Relaxed structures: Cr4Al2SiC

Hydrostatic pressure was applied to Cr4Al2SiC. The atoms and the lattice relaxed at each pressure.

Cr4Al2SiC (P-6m2), spin-polarized, relaxed in PBEsol (Quantum ESPRESSO):
{"group": "P-6m2", "cell": {"a": 2.743, "c": 28.724}, "sites": [["Al", "1c", "1/3", "2/3", 0], ["Al", "1d", "1/3", "2/3", 0.5], ["Al", "2i", "2/3", "1/3", 0.278], ["C", "2g", 0, 0, 0.3888], ["Cr", "2h", "1/3", "2/3", 0.206], ["Cr", "2h", "1/3", "2/3", 0.3508], ["Cr", "2i", "2/3", "1/3", 0.072], ["Cr", "2i", "2/3", "1/3", 0.4269], ["Si", "2g", 0, 0, 0.1389]]}

Cr4Al2SiC (P-6m2), spin-polarized, relaxed in r2SCAN (VASP) (doubtful):
{"group": "P-6m2", "cell": {"a": 2.839, "c": 28.692}, "sites": [["Al", "1c", "1/3", "2/3", 0], ["Al", "1d", "1/3", "2/3", 0.5], ["Al", "2i", "2/3", "1/3", 0.2791], ["C", "2g", 0, 0, 0.3882], ["Cr", "2h", "1/3", "2/3", 0.2055], ["Cr", "2h", "1/3", "2/3", 0.3511], ["Cr", "2i", "2/3", "1/3", 0.0729], ["Cr", "2i", "2/3", "1/3", 0.4267], ["Si", "2g", 0, 0, 0.1388]]}

Cr4Al2SiC (P-6m2), at 6 GPa, spin-polarized, relaxed in PBEsol (Quantum ESPRESSO):
{"group": "P-6m2", "cell": {"a": 2.701, "c": 28.58}, "sites": [["Al", "1c", "1/3", "2/3", 0], ["Al", "1d", "1/3", "2/3", 0.5], ["Al", "2i", "2/3", "1/3", 0.2777], ["C", "2g", 0, 0, 0.3886], ["Cr", "2h", "1/3", "2/3", 0.2057], ["Cr", "2h", "1/3", "2/3", 0.35], ["Cr", "2i", "2/3", "1/3", 0.0716], ["Cr", "2i", "2/3", "1/3", 0.4274], ["Si", "2g", 0, 0, 0.139]]}

Cr4Al2SiC (P-6m2), at 6 GPa, spin-polarized, relaxed in r2SCAN (VASP) (doubtful):
{"group": "P-6m2", "cell": {"a": 2.771, "c": 28.497}, "sites": [["Al", "1c", "1/3", "2/3", 0], ["Al", "1d", "1/3", "2/3", 0.5], ["Al", "2i", "2/3", "1/3", 0.278], ["C", "2g", 0, 0, 0.388], ["Cr", "2h", "1/3", "2/3", 0.2057], ["Cr", "2h", "1/3", "2/3", 0.3498], ["Cr", "2i", "2/3", "1/3", 0.0718], ["Cr", "2i", "2/3", "1/3", 0.4271], ["Si", "2g", 0, 0, 0.1384]]}
